Relaxed structures from a DFT study of Y on Mo's site in MoTe2 (P63/mmc)

They can include metastable forms and reference structures, such as a clean host or a free molecule. Learned potentials proposed many of the starting structures, and made any amorphous part.

A periodic cell (Mo17Te36Y, charge -2, net moment 1 μB), relaxed in HSE06:
54
Lattice="10.6266 0 0 5.3133 9.2029 0 0 0 14.1809" pbc="T T T"
Te 1.93 0.924 1.643
Te 8.72 0.949 1.688
Te 5.316 1 1.716
Te 10.619 4.29 1.66
Te 8.878 7.187 1.716
Te 12.379 7.182 1.728
Te 3.513 4.071 1.832
Te 7.112 4.076 1.811
Te 5.312 7.175 1.802
Mo 3.628 1.95 3.542
Mo 6.999 1.975 3.541
Y 10.673 2.058 3.541
Mo 5.332 5.114 3.542
Mo 8.851 5.249 3.542
Mo 12.368 5.231 3.542
Mo 7.168 8.113 3.542
Mo 14.092 8.138 3.543
Mo 10.623 8.194 3.542
Te 3.513 4.071 5.252
Te 7.113 4.075 5.271
Te 5.312 7.174 5.284
Te 1.93 0.924 5.439
Te 8.72 0.948 5.397
Te 5.317 0.999 5.369
Te 10.62 4.288 5.423
Te 8.879 7.185 5.367
Te 12.38 7.181 5.356
Te 5.311 5.112 8.85
Te 3.544 2.047 8.859
Te 7.082 2.046 8.86
Te 10.627 2.047 8.856
Te 8.85 5.112 8.859
Te 12.399 5.113 8.857
Te 7.08 8.176 8.859
Te 10.623 8.181 8.858
Te 14.169 8.18 8.858
Mo 1.776 1.025 10.631
Mo 5.316 1.026 10.634
Mo 8.861 1.028 10.632
Mo 3.549 4.096 10.632
Mo 7.08 4.096 10.633
Mo 10.63 4.097 10.633
Mo 5.315 7.153 10.632
Mo 8.856 7.16 10.632
Mo 12.4 7.161 10.63
Te 3.542 2.047 12.407
Te 7.084 2.045 12.406
Te 10.628 2.046 12.408
Te 5.311 5.111 12.414
Te 8.85 5.112 12.405
Te 12.4 5.114 12.405
Te 7.08 8.176 12.405
Te 10.625 8.178 12.407
Te 14.168 8.178 12.404

A periodic cell (Mo17Te36Y, charge -3), relaxed in HSE06:
54
Lattice="10.6266 0 0 5.3133 9.2029 0 0 0 14.1809" pbc="T T T"
Te 1.932 0.944 1.656
Te 5.334 1.016 1.739
Te 8.729 0.95 1.669
Te 10.638 4.272 1.655
Te 12.401 7.181 1.745
Te 3.527 4.081 1.824
Te 7.114 4.09 1.806
Te 5.327 7.184 1.806
Te 8.883 7.176 1.773
Mo 3.618 1.982 3.545
Mo 7.024 2.015 3.543
Y 10.639 2.05 3.544
Mo 5.327 5.122 3.544
Mo 8.875 5.174 3.544
Mo 12.38 5.204 3.544
Mo 14.118 8.143 3.546
Mo 7.145 8.162 3.545
Mo 10.652 8.198 3.544
Te 5.334 1.015 5.35
Te 3.527 4.082 5.264
Te 7.114 4.09 5.28
Te 5.328 7.183 5.285
Te 8.884 7.175 5.316
Te 12.401 7.18 5.344
Te 1.933 0.943 5.433
Te 8.729 0.949 5.422
Te 10.638 4.269 5.433
Te 5.325 5.12 8.85
Te 3.557 2.054 8.859
Te 7.095 2.054 8.861
Te 10.64 2.054 8.858
Te 8.865 5.12 8.859
Te 12.412 5.121 8.858
Te 7.095 8.184 8.858
Te 10.637 8.188 8.857
Te 14.183 8.187 8.858
Mo 1.79 1.032 10.634
Mo 5.329 1.033 10.637
Mo 8.873 1.034 10.635
Mo 3.563 4.104 10.635
Mo 7.094 4.105 10.635
Mo 10.643 4.105 10.636
Mo 5.329 7.161 10.635
Mo 8.87 7.168 10.635
Mo 12.414 7.169 10.634
Te 3.556 2.053 12.412
Te 7.097 2.054 12.412
Te 10.641 2.053 12.412
Te 5.326 5.119 12.42
Te 8.864 5.121 12.412
Te 12.413 5.122 12.411
Te 7.095 8.185 12.412
Te 10.638 8.185 12.413
Te 14.182 8.186 12.409

A periodic cell (Mo17Te36Y, net moment 1 μB), relaxed in DD-RSH-CAM:
54
Lattice="10.6266 0 0 5.3133 9.2029 0 0 0 14.1809" pbc="T T T"
Te 1.949 0.907 1.66
Te 8.704 0.934 1.656
Te 5.322 0.995 1.699
Te 10.613 4.307 1.669
Te 8.889 7.182 1.673
Te 12.372 7.183 1.696
Te 3.513 4.074 1.818
Te 7.109 4.085 1.798
Te 5.315 7.186 1.796
Mo 3.655 1.956 3.541
Mo 6.992 1.987 3.541
Y 10.635 2.044 3.542
Mo 5.323 5.118 3.542
Mo 8.84 5.274 3.543
Mo 12.366 5.253 3.543
Mo 7.21 8.083 3.54
Mo 14.065 8.13 3.542
Mo 10.613 8.176 3.542
Te 3.514 4.073 5.266
Te 7.108 4.083 5.286
Te 5.316 7.186 5.288
Te 1.952 0.905 5.421
Te 8.704 0.933 5.427
Te 5.324 0.993 5.383
Te 10.613 4.303 5.418
Te 8.889 7.182 5.41
Te 12.374 7.182 5.387
Te 5.311 5.111 8.85
Te 3.543 2.047 8.858
Te 7.082 2.046 8.86
Te 10.627 2.045 8.854
Te 8.85 5.112 8.86
Te 12.399 5.112 8.857
Te 7.081 8.177 8.861
Te 10.626 8.181 8.861
Te 14.17 8.179 8.859
Mo 1.775 1.028 10.633
Mo 5.316 1.029 10.633
Mo 8.862 1.028 10.633
Mo 3.55 4.096 10.632
Mo 7.081 4.097 10.632
Mo 10.631 4.094 10.632
Mo 5.316 7.154 10.632
Mo 8.858 7.161 10.633
Mo 12.403 7.16 10.632
Te 3.542 2.047 12.408
Te 7.083 2.046 12.406
Te 10.627 2.046 12.41
Te 5.31 5.111 12.414
Te 8.851 5.112 12.403
Te 12.399 5.112 12.406
Te 7.081 8.177 12.404
Te 10.627 8.18 12.404
Te 14.169 8.178 12.405

A periodic cell (Mo17Te36Y, charge -1), relaxed in DD-RSH-CAM:
54
Lattice="10.6266 0 0 5.3133 9.2029 0 0 0 14.1809" pbc="T T T"
Te 10.623 4.303 1.647
Te 1.935 0.926 1.672
Te 8.715 0.941 1.658
Te 5.335 0.994 1.698
Te 8.886 7.169 1.7
Te 12.38 7.188 1.704
Te 3.505 4.071 1.827
Te 7.099 4.074 1.798
Te 5.31 7.185 1.807
Mo 3.659 1.937 3.542
Mo 7.007 1.985 3.542
Y 10.616 2.086 3.541
Mo 5.311 5.115 3.542
Mo 8.837 5.232 3.542
Mo 12.366 5.259 3.542
Mo 7.201 8.107 3.541
Mo 14.065 8.143 3.542
Mo 10.629 8.179 3.542
Te 3.504 4.07 5.257
Te 7.099 4.073 5.285
Te 5.312 7.185 5.278
Te 1.936 0.925 5.409
Te 8.716 0.94 5.426
Te 5.335 0.992 5.385
Te 10.622 4.299 5.438
Te 8.887 7.168 5.383
Te 12.38 7.186 5.38
Te 5.311 5.112 8.848
Te 3.545 2.046 8.858
Te 7.083 2.047 8.858
Te 10.627 2.044 8.854
Te 8.852 5.11 8.858
Te 12.4 5.112 8.856
Te 7.082 8.176 8.858
Te 10.626 8.181 8.858
Te 14.169 8.179 8.857
Mo 1.776 1.025 10.632
Mo 5.317 1.026 10.634
Mo 8.86 1.026 10.632
Mo 3.55 4.096 10.632
Mo 7.081 4.096 10.632
Mo 10.631 4.094 10.632
Mo 5.316 7.154 10.632
Mo 8.858 7.159 10.631
Mo 12.402 7.16 10.632
Te 3.543 2.046 12.408
Te 7.085 2.046 12.408
Te 10.628 2.044 12.41
Te 5.311 5.112 12.416
Te 8.852 5.111 12.406
Te 12.401 5.112 12.407
Te 7.082 8.176 12.407
Te 10.626 8.177 12.406
Te 14.169 8.178 12.406

A periodic cell (Mo17Te36Y, charge -2, net moment 1 μB), relaxed in DD-RSH-CAM:
54
Lattice="10.6266 0 0 5.3133 9.2029 0 0 0 14.1809" pbc="T T T"
Te 1.928 0.924 1.635
Te 5.319 0.999 1.708
Te 8.724 0.952 1.673
Te 10.618 4.29 1.653
Te 8.879 7.187 1.71
Te 12.38 7.184 1.72
Te 3.51 4.069 1.831
Te 7.113 4.074 1.808
Te 5.311 7.175 1.799
Mo 3.628 1.942 3.542
Mo 7.004 1.97 3.541
Y 10.669 2.058 3.541
Mo 5.333 5.112 3.542
Mo 8.852 5.249 3.542
Mo 12.362 5.237 3.542
Mo 7.17 8.114 3.542
Mo 14.09 8.144 3.543
Mo 10.623 8.194 3.542
Te 3.51 4.07 5.253
Te 7.113 4.073 5.274
Te 5.312 7.174 5.287
Te 1.928 0.924 5.448
Te 5.32 0.998 5.376
Te 8.723 0.95 5.411
Te 10.618 4.288 5.431
Te 8.879 7.185 5.374
Te 12.381 7.183 5.364
Te 5.311 5.111 8.845
Te 3.544 2.047 8.855
Te 7.082 2.045 8.857
Te 10.627 2.047 8.852
Te 8.85 5.112 8.855
Te 12.399 5.112 8.853
Te 7.08 8.176 8.855
Te 10.623 8.181 8.854
Te 14.169 8.18 8.854
Mo 1.776 1.025 10.631
Mo 5.316 1.026 10.634
Mo 8.861 1.028 10.632
Mo 3.55 4.096 10.632
Mo 7.08 4.096 10.633
Mo 10.63 4.097 10.633
Mo 5.315 7.153 10.632
Mo 8.856 7.16 10.632
Mo 12.4 7.161 10.63
Te 3.542 2.046 12.411
Te 7.084 2.045 12.41
Te 10.628 2.045 12.412
Te 5.311 5.111 12.419
Te 8.849 5.112 12.409
Te 12.4 5.114 12.409
Te 7.08 8.176 12.408
Te 10.625 8.177 12.41
Te 14.168 8.178 12.408

A periodic cell (Mo17Te36Y, charge -3), relaxed in DD-RSH-CAM:
54
Lattice="10.6266 0 0 5.3133 9.2029 0 0 0 14.1809" pbc="T T T"
Te 1.931 0.944 1.647
Te 10.639 4.272 1.648
Te 5.334 1.016 1.733
Te 8.73 0.951 1.659
Te 12.401 7.182 1.739
Te 3.526 4.08 1.823
Te 7.115 4.089 1.803
Te 5.327 7.186 1.805
Te 8.883 7.176 1.769
Mo 3.617 1.976 3.545
Mo 7.026 2.011 3.543
Y 10.639 2.05 3.544
Mo 5.327 5.122 3.544
Mo 8.879 5.174 3.544
Mo 12.375 5.206 3.544
Mo 14.116 8.146 3.546
Mo 7.148 8.166 3.545
Mo 10.652 8.198 3.544
Te 3.526 4.081 5.265
Te 7.116 4.088 5.282
Te 5.327 7.185 5.288
Te 8.884 7.175 5.32
Te 1.933 0.944 5.441
Te 5.335 1.015 5.356
Te 8.73 0.95 5.431
Te 10.638 4.269 5.441
Te 12.402 7.181 5.35
Te 5.325 5.12 8.845
Te 3.557 2.054 8.856
Te 7.095 2.054 8.858
Te 10.64 2.054 8.854
Te 8.865 5.12 8.855
Te 12.412 5.12 8.854
Te 7.095 8.183 8.854
Te 10.636 8.188 8.854
Te 14.183 8.187 8.854
Mo 1.79 1.032 10.634
Mo 5.329 1.033 10.637
Mo 8.873 1.034 10.635
Mo 3.563 4.104 10.635
Mo 7.094 4.105 10.635
Mo 10.643 4.106 10.637
Mo 5.329 7.16 10.635
Mo 8.869 7.168 10.635
Mo 12.414 7.168 10.633
Te 3.555 2.053 12.417
Te 7.097 2.054 12.416
Te 10.641 2.053 12.416
Te 5.325 5.119 12.426
Te 8.863 5.12 12.416
Te 12.413 5.122 12.415
Te 7.095 8.185 12.415
Te 10.638 8.185 12.417
Te 14.182 8.185 12.413
